Relaxed structures: ZrIrCu

Hydrostatic pressure was applied to ZrIrCu. The atoms and the lattice relaxed at each pressure.

ZrIrCu (Cmcm), relaxed in AM05 (VASP):
{"group": "Cmcm", "cell": {"a": 4.174, "b": 9.088, "c": 5.058}, "sites": [["Cu", "4a", 0, 0, 0], ["Ir", "4c", 0, 0.4019, 0.25], ["Zr", "4c", 0, 0.2882, 0.75]]}

ZrIrCu (Cmcm), relaxed in TM (VASP):
{"group": "Cmcm", "cell": {"a": 4.178, "b": 9.128, "c": 5.078}, "sites": [["Cu", "4a", 0, 0, 0], ["Ir", "4c", 0, 0.4033, 0.25], ["Zr", "4c", 0, 0.2878, 0.75]]}

ZrIrCu (Cmcm), relaxed in r2SCAN+D3(BJ)-ATM+SOC (our DFT code):
{"group": "Cmcm", "cell": {"a": 4.176, "b": 9.161, "c": 5.088}, "sites": [["Cu", "4a", 0, 0, 0], ["Ir", "4c", 0, 0.4019, 0.25], ["Zr", "4c", 0, 0.2882, 0.75]]}

ZrIrCu (Cmcm), relaxed in HSE06 (our DFT code):
{"group": "Cmcm", "cell": {"a": 4.215, "b": 9.134, "c": 5.1}, "sites": [["Cu", "4a", 0, 0, 0], ["Ir", "4c", 0, 0.3996, 0.25], ["Zr", "4c", 0, 0.2883, 0.75]]}

ZrIrCu (Cmcm), relaxed in optB88-vdW (SIESTA):
{"group": "Cmcm", "cell": {"a": 4.234, "b": 9.193, "c": 5.124}, "sites": [["Cu", "4a", 0, 0, 0], ["Ir", "4c", 0, 0.3981, 0.25], ["Zr", "4c", 0, 0.2887, 0.75]]}

ZrIrCu (Cmcm), at 5 GPa, relaxed in r2SCAN (our DFT code):
{"group": "Cmcm", "cell": {"a": 4.156, "b": 9.1, "c": 5.061}, "sites": [["Cu", "4a", 0, 0, 0], ["Ir", "4c", 0, 0.4011, 0.25], ["Zr", "4c", 0, 0.2885, 0.75]]}

ZrIrCu (Cmcm), at 5 GPa, relaxed in PBEsol (our DFT code):
{"group": "Cmcm", "cell": {"a": 4.144, "b": 9.022, "c": 5.019}, "sites": [["Cu", "4a", 0, 0, 0], ["Ir", "4c", 0, 0.4021, 0.25], ["Zr", "4c", 0, 0.2884, 0.75]]}

ZrIrCu (Cmcm), at 5 GPa, relaxed in r2SCAN+D3(BJ)-ATM+SOC (our DFT code):
{"group": "Cmcm", "cell": {"a": 4.146, "b": 9.074, "c": 5.047}, "sites": [["Cu", "4a", 0, 0, 0], ["Ir", "4c", 0, 0.4022, 0.25], ["Zr", "4c", 0, 0.2884, 0.75]]}

ZrIrCu (Cmcm), at 5 GPa, relaxed in HSE06 (our DFT code):
{"group": "Cmcm", "cell": {"a": 4.181, "b": 9.044, "c": 5.059}, "sites": [["Cu", "4a", 0, 0, 0], ["Ir", "4c", 0, 0.4001, 0.25], ["Zr", "4c", 0, 0.2885, 0.75]]}

ZrIrCu (Cmcm), at 10 GPa, relaxed in r2SCAN (our DFT code):
{"group": "Cmcm", "cell": {"a": 4.129, "b": 9.018, "c": 5.023}, "sites": [["Cu", "4a", 0, 0, 0], ["Ir", "4c", 0, 0.4014, 0.25], ["Zr", "4c", 0, 0.2887, 0.75]]}

ZrIrCu (Cmcm), at 10 GPa, relaxed in PBEsol (our DFT code):
{"group": "Cmcm", "cell": {"a": 4.117, "b": 8.945, "c": 4.983}, "sites": [["Cu", "4a", 0, 0, 0], ["Ir", "4c", 0, 0.4022, 0.25], ["Zr", "4c", 0, 0.2885, 0.75]]}

ZrIrCu (Cmcm), at 10 GPa, relaxed in r2SCAN+D3(BJ)-ATM+SOC (our DFT code):
{"group": "Cmcm", "cell": {"a": 4.119, "b": 8.996, "c": 5.011}, "sites": [["Cu", "4a", 0, 0, 0], ["Ir", "4c", 0, 0.4023, 0.25], ["Zr", "4c", 0, 0.2886, 0.75]]}

ZrIrCu (Cmcm), at 10 GPa, relaxed in HSE06 (our DFT code):
{"group": "Cmcm", "cell": {"a": 4.152, "b": 8.966, "c": 5.021}, "sites": [["Cu", "4a", 0, 0, 0], ["Ir", "4c", 0, 0.4005, 0.25], ["Zr", "4c", 0, 0.2885, 0.75]]}

ZrIrCu (Cmcm), at 15 GPa, relaxed in r2SCAN (our DFT code):
{"group": "Cmcm", "cell": {"a": 4.104, "b": 8.945, "c": 4.989}, "sites": [["Cu", "4a", 0, 0, 0], ["Ir", "4c", 0, 0.4015, 0.25], ["Zr", "4c", 0, 0.2889, 0.75]]}

ZrIrCu (Cmcm), at 15 GPa, relaxed in PBEsol (our DFT code):
{"group": "Cmcm", "cell": {"a": 4.093, "b": 8.876, "c": 4.951}, "sites": [["Cu", "4a", 0, 0, 0], ["Ir", "4c", 0, 0.4023, 0.25], ["Zr", "4c", 0, 0.2886, 0.75]]}

ZrIrCu (Cmcm), at 15 GPa, relaxed in r2SCAN+D3(BJ)-ATM+SOC (our DFT code):
{"group": "Cmcm", "cell": {"a": 4.095, "b": 8.926, "c": 4.978}, "sites": [["Cu", "4a", 0, 0, 0], ["Ir", "4c", 0, 0.4024, 0.25], ["Zr", "4c", 0, 0.2887, 0.75]]}

ZrIrCu (Cmcm), at 15 GPa, relaxed in HSE06 (our DFT code):
{"group": "Cmcm", "cell": {"a": 4.125, "b": 8.896, "c": 4.987}, "sites": [["Cu", "4a", 0, 0, 0], ["Ir", "4c", 0, 0.4008, 0.25], ["Zr", "4c", 0, 0.2886, 0.75]]}

ZrIrCu (Cmcm), at 20 GPa, relaxed in r2SCAN (our DFT code):
{"group": "Cmcm", "cell": {"a": 4.082, "b": 8.879, "c": 4.958}, "sites": [["Cu", "4a", 0, 0, 0], ["Ir", "4c", 0, 0.4015, 0.25], ["Zr", "4c", 0, 0.289, 0.75]]}

ZrIrCu (Cmcm), at 20 GPa, relaxed in PBEsol (our DFT code):
{"group": "Cmcm", "cell": {"a": 4.07, "b": 8.813, "c": 4.921}, "sites": [["Cu", "4a", 0, 0, 0], ["Ir", "4c", 0, 0.4023, 0.25], ["Zr", "4c", 0, 0.2888, 0.75]]}

ZrIrCu (Cmcm), at 20 GPa, relaxed in AM05 (VASP):
{"group": "Cmcm", "cell": {"a": 4.069, "b": 8.797, "c": 4.92}, "sites": [["Cu", "4a", 0, 0, 0], ["Ir", "4c", 0, 0.4023, 0.25], ["Zr", "4c", 0, 0.2887, 0.75]]}

ZrIrCu (Cmcm), at 20 GPa, relaxed in TM (VASP):
{"group": "Cmcm", "cell": {"a": 4.073, "b": 8.837, "c": 4.938}, "sites": [["Cu", "4a", 0, 0, 0], ["Ir", "4c", 0, 0.4034, 0.25], ["Zr", "4c", 0, 0.2883, 0.75]]}

ZrIrCu (Cmcm), at 20 GPa, relaxed in r2SCAN+D3(BJ)-ATM+SOC (our DFT code):
{"group": "Cmcm", "cell": {"a": 4.072, "b": 8.862, "c": 4.947}, "sites": [["Cu", "4a", 0, 0, 0], ["Ir", "4c", 0, 0.4024, 0.25], ["Zr", "4c", 0, 0.2888, 0.75]]}

ZrIrCu (Cmcm), at 20 GPa, relaxed in HSE06 (our DFT code):
{"group": "Cmcm", "cell": {"a": 4.1, "b": 8.832, "c": 4.956}, "sites": [["Cu", "4a", 0, 0, 0], ["Ir", "4c", 0, 0.4009, 0.25], ["Zr", "4c", 0, 0.2886, 0.75]]}

ZrIrCu (Cmcm), at 20 GPa, relaxed in optB88-vdW (SIESTA):
{"group": "Cmcm", "cell": {"a": 4.12, "b": 8.866, "c": 4.984}, "sites": [["Cu", "4a", 0, 0, 0], ["Ir", "4c", 0, 0.3989, 0.25], ["Zr", "4c", 0, 0.2899, 0.75]]}
